Relaxed structures: Zr3TaN4

In Zr3TaN4, every Ta atom was replaced by Mo or W. Each began in the structure of Zr3TaN4, and the atoms and the lattice relaxed within its symmetry.

Zr3TaN4 (Pmm2), relaxed in PBEsol (our DFT code):
{"group": "Pmm2", "cell": {"a": 3.107, "b": 5.441, "c": 5.39}, "sites": [["N", "2g", 0, 0.2541, 0.5076], ["N", "2h", 0.5, 0.2576, 0.9926], ["Ta", "1b", 0, 0.5, 0.8314], ["Zr", "1a", 0, 0, 0.1672], ["Zr", "1c", 0.5, 0, 0.6666], ["Zr", "1d", 0.5, 0.5, 0.3344]]}

Zr3TaN4 (Pmm2), relaxed in r2SCAN+SOC (our DFT code):
{"group": "Pmm2", "cell": {"a": 3.126, "b": 5.487, "c": 5.423}, "sites": [["N", "2g", 0, 0.2542, 0.5082], ["N", "2h", 0.5, 0.2576, 0.992], ["Ta", "1b", 0, 0.5, 0.8315], ["Zr", "1a", 0, 0, 0.1677], ["Zr", "1c", 0.5, 0, 0.6662], ["Zr", "1d", 0.5, 0.5, 0.3344]]}

Zr3TaN4 (Pmm2), relaxed in vdW-DF-C09 (SIESTA):
{"group": "Pmm2", "cell": {"a": 3.112, "b": 5.483, "c": 5.4}, "sites": [["N", "2g", 0, 0.254, 0.5074], ["N", "2h", 0.5, 0.2575, 0.9927], ["Ta", "1b", 0, 0.5, 0.8312], ["Zr", "1a", 0, 0, 0.1674], ["Zr", "1c", 0.5, 0, 0.6667], ["Zr", "1d", 0.5, 0.5, 0.3344]]}

Zr3MoN4 (Pmm2), relaxed in PBEsol (our DFT code):
{"group": "Pmm2", "cell": {"a": 3.066, "b": 5.51, "c": 5.304}, "sites": [["Mo", "1b", 0, 0.5, 0.8342], ["N", "2g", 0, 0.2559, 0.5073], ["N", "2h", 0.5, 0.2592, 0.992], ["Zr", "1a", 0, 0, 0.1665], ["Zr", "1c", 0.5, 0, 0.6669], ["Zr", "1d", 0.5, 0.5, 0.3337]]}

Zr3MoN4 (Pmm2), relaxed in vdW-DF-C09 (SIESTA):
{"group": "Pmm2", "cell": {"a": 3.076, "b": 5.544, "c": 5.32}, "sites": [["Mo", "1b", 0, 0.5, 0.8345], ["N", "2g", 0, 0.2556, 0.5067], ["N", "2h", 0.5, 0.2587, 0.9924], ["Zr", "1a", 0, 0, 0.1666], ["Zr", "1c", 0.5, 0, 0.667], ["Zr", "1d", 0.5, 0.5, 0.3336]]}

Zr3WN4 (Pmm2), relaxed in PBEsol (our DFT code):
{"group": "Pmm2", "cell": {"a": 3.056, "b": 5.53, "c": 5.3}, "sites": [["N", "2g", 0, 0.2572, 0.5103], ["N", "2h", 0.5, 0.262, 0.9893], ["W", "1b", 0, 0.5, 0.8324], ["Zr", "1a", 0, 0, 0.1676], ["Zr", "1c", 0.5, 0, 0.6666], ["Zr", "1d", 0.5, 0.5, 0.3341]]}

Zr3WN4 (Pmm2), relaxed in r2SCAN+SOC (our DFT code):
{"group": "Pmm2", "cell": {"a": 3.074, "b": 5.581, "c": 5.334}, "sites": [["N", "2g", 0, 0.2574, 0.5102], ["N", "2h", 0.5, 0.262, 0.9894], ["W", "1b", 0, 0.5, 0.8332], ["Zr", "1a", 0, 0, 0.1675], ["Zr", "1c", 0.5, 0, 0.6661], ["Zr", "1d", 0.5, 0.5, 0.334]]}

Zr3WN4 (Pmm2), relaxed in vdW-DF-C09 (SIESTA):
{"group": "Pmm2", "cell": {"a": 3.066, "b": 5.563, "c": 5.32}, "sites": [["N", "2g", 0, 0.2567, 0.5096], ["N", "2h", 0.5, 0.2613, 0.9899], ["W", "1b", 0, 0.5, 0.8326], ["Zr", "1a", 0, 0, 0.1679], ["Zr", "1c", 0.5, 0, 0.6666], ["Zr", "1d", 0.5, 0.5, 0.3339]]}
